Relaxed structures: MgY3Sc3Se8

One point defect at a time was put into MgY3Sc3Se8: Y vacancy; Sc interstitial; H interstitial. The perfect cell has 30 atoms. Its lattice was held, and the atoms relaxed.

MgY3Sc3Se8 (R-3m), relaxed in r2SCAN+D3(BJ)-ATM:
{"group": "R-3m", "cell": {"a": 7.841, "c": 19.405}, "sites": [["Mg", "3a", 0, 0, 0], ["Sc", "9e", 0, 0.5, 0], ["Se", "6c", 0, 0, 0.2551], ["Se", "18h", 0.0022, 0.5011, 0.2544], ["Y", "9d", 0, 0.5, 0.5]]}

A neutral Y vacancy in MgY3Sc3Se8 (R-3m), 30-atom cell, relaxed in r2SCAN:
{"group": "C2/m", "cell": {"a": 13.645, "b": 7.878, "c": 13.758, "beta": 109.3}, "sites": [["Mg", "4i", 0.2456, 0.5, 0.7444], ["Sc", "4i", 0.2496, 0, 0.7487], ["Sc", "8j", 0.0024, 0.2513, 0.7474], ["Se", "4i", 0.1203, 0, 0.3687], ["Se", "4i", 0.1204, 0.5, 0.3701], ["Se", "4i", 0.1217, 0.5, 0.8695], ["Se", "4i", 0.1227, 0, 0.8671], ["Se", "8j", 0.1256, 0.2507, 0.1321], ["Se", "8j", 0.1297, 0.2475, 0.6335], ["Y", "2a", 0, 0, 0], ["Y", "4e", 0.25, 0.25, 0], ["Y", "4f", 0.25, 0.25, 0.5]]}

A neutral Y vacancy in MgY3Sc3Se8 (R-3m), 30-atom cell, relaxed in PBEsol:
{"group": "C2/m", "cell": {"a": 13.483, "b": 7.785, "c": 13.592, "beta": 109.31}, "sites": [["Mg", "4i", 0.2456, 0.5, 0.7447], ["Sc", "4i", 0.2491, 0, 0.7473], ["Sc", "8j", 0.0022, 0.251, 0.7478], ["Se", "4i", 0.1188, 0, 0.3696], ["Se", "4i", 0.119, 0.5, 0.3711], ["Se", "4i", 0.1199, 0.5, 0.8708], ["Se", "4i", 0.1227, 0, 0.8666], ["Se", "8j", 0.125, 0.2532, 0.1317], ["Se", "8j", 0.1271, 0.2473, 0.6313], ["Y", "2a", 0, 0, 0], ["Y", "4e", 0.25, 0.25, 0], ["Y", "4f", 0.25, 0.25, 0.5]]}

A neutral Y vacancy in MgY3Sc3Se8 (R-3m), 30-atom cell, relaxed in r2SCAN+D3(BJ)-ATM:
{"group": "C2/m", "cell": {"a": 13.581, "b": 7.841, "c": 13.706, "beta": 109.29}, "sites": [["Mg", "4i", 0.2454, 0, 0.2443], ["Sc", "4i", 0.2493, 0.5, 0.248], ["Sc", "8j", 0.0023, 0.2486, 0.2474], ["Se", "4i", 0.12, 0, 0.8705], ["Se", "4i", 0.12, 0.5, 0.8689], ["Se", "4i", 0.1213, 0, 0.3698], ["Se", "4i", 0.1226, 0.5, 0.3669], ["Se", "8j", 0.1256, 0.2487, 0.6321], ["Se", "8j", 0.1287, 0.2521, 0.1326], ["Y", "2d", 0, 0.5, 0.5], ["Y", "4e", 0.25, 0.25, 0], ["Y", "4f", 0.25, 0.25, 0.5]]}

A neutral Sc interstitial in MgY3Sc3Se8 (R-3m), 30-atom cell, relaxed in r2SCAN:
{"group": "R-3m", "cell": {"a": 7.878, "c": 38.953}, "sites": [["Mg", "6c", 0, 0, 0.2469], ["Sc", "3a", 0, 0, 0], ["Sc", "18h", 0.0036, 0.5018, 0.75], ["Se", "6c", 0, 0, 0.1228], ["Se", "6c", 0, 0, 0.3777], ["Se", "18h", 0.001, 0.5005, 0.1223], ["Se", "18h", 0.004, 0.502, 0.6232], ["Y", "9d", 0, 0.5, 0.5], ["Y", "9e", 0, 0.5, 0]]}

A neutral Sc interstitial in MgY3Sc3Se8 (R-3m), 30-atom cell, relaxed in PBEsol:
{"group": "R-3m", "cell": {"a": 7.785, "c": 38.481}, "sites": [["Mg", "6c", 0, 0, 0.2465], ["Sc", "3a", 0, 0, 0], ["Sc", "18h", 0.0039, 0.502, 0.7499], ["Se", "6c", 0, 0, 0.1226], ["Se", "6c", 0, 0, 0.3779], ["Se", "18h", 0.0038, 0.5019, 0.623], ["Se", "18h", 0.006, 0.503, 0.1228], ["Y", "9d", 0, 0.5, 0.5], ["Y", "9e", 0, 0.5, 0]]}

A neutral Sc interstitial in MgY3Sc3Se8 (R-3m), 30-atom cell, relaxed in r2SCAN+D3(BJ)-ATM:
{"group": "R-3m", "cell": {"a": 7.841, "c": 38.81}, "sites": [["Mg", "6c", 0, 0, 0.2531], ["Sc", "3b", 0, 0, 0.5], ["Sc", "18h", 0.0032, 0.5016, 0.25], ["Se", "6c", 0, 0, 0.1223], ["Se", "6c", 0, 0, 0.3773], ["Se", "18h", 0.0021, 0.501, 0.6224], ["Se", "18h", 0.0037, 0.5018, 0.1231], ["Y", "9d", 0, 0.5, 0.5], ["Y", "9e", 0, 0.5, 0]]}

A neutral H interstitial in MgY3Sc3Se8 (R-3m), 30-atom cell, relaxed in r2SCAN:
{"group": "R3m", "cell": {"a": 7.878, "c": 38.953}, "sites": [["H", "3a", 0, 0, 0.9314], ["Mg", "3a", 0, 0, 0.0016], ["Mg", "3a", 0, 0, 0.5029], ["Sc", "9b", 0.1677, 0.3355, 0.3371], ["Sc", "9b", 0.1716, 0.3433, 0.8348], ["Se", "3a", 0, 0, 0.1287], ["Se", "3a", 0, 0, 0.3751], ["Se", "3a", 0, 0, 0.628], ["Se", "3a", 0, 0, 0.8677], ["Se", "9b", 0.0004, 0.5002, 0.1293], ["Se", "9b", 0.0016, 0.5008, 0.3754], ["Se", "9b", 0.1672, 0.3344, 0.209], ["Se", "9b", 0.1736, 0.3471, 0.9645], ["Y", "9b", 0.1673, 0.3346, 0.0855], ["Y", "9b", 0.1799, 0.3599, 0.5859]]}

A neutral H interstitial in MgY3Sc3Se8 (R-3m), 30-atom cell, relaxed in PBEsol:
{"group": "R3m", "cell": {"a": 7.785, "c": 38.481}, "sites": [["H", "3a", 0, 0, 0.9326], ["Mg", "3a", 0, 0, 0.0012], ["Mg", "3a", 0, 0, 0.5026], ["Sc", "9b", 0.1683, 0.3366, 0.3369], ["Sc", "9b", 0.1719, 0.3437, 0.835], ["Se", "3a", 0, 0, 0.1287], ["Se", "3a", 0, 0, 0.3747], ["Se", "3a", 0, 0, 0.628], ["Se", "3a", 0, 0, 0.8683], ["Se", "9b", 0.0015, 0.5008, 0.876], ["Se", "9b", 0.0042, 0.5021, 0.3756], ["Se", "9b", 0.1688, 0.3376, 0.4624], ["Se", "9b", 0.176, 0.3519, 0.9639], ["Y", "9b", 0.1675, 0.3349, 0.0855], ["Y", "9b", 0.1793, 0.3586, 0.586]]}

A neutral H interstitial in MgY3Sc3Se8 (R-3m), 30-atom cell, relaxed in r2SCAN+D3(BJ)-ATM:
{"group": "R3m", "cell": {"a": 7.841, "c": 38.81}, "sites": [["H", "3a", 0, 0, 0.0684], ["Mg", "3a", 0, 0, 0.4972], ["Mg", "3a", 0, 0, 0.9984], ["Sc", "9b", 0.0025, 0.5013, 0.9963], ["Sc", "9b", 0.0102, 0.5051, 0.4985], ["Se", "3a", 0, 0, 0.1322], ["Se", "3a", 0, 0, 0.372], ["Se", "3a", 0, 0, 0.625], ["Se", "3a", 0, 0, 0.8713], ["Se", "9b", 0.0004, 0.5002, 0.1242], ["Se", "9b", 0.0007, 0.5003, 0.8707], ["Se", "9b", 0.0148, 0.5074, 0.369], ["Se", "9b", 0.1678, 0.3356, 0.9579], ["Y", "9b", 0.0012, 0.5006, 0.2479], ["Y", "9b", 0.0261, 0.513, 0.7474]]}
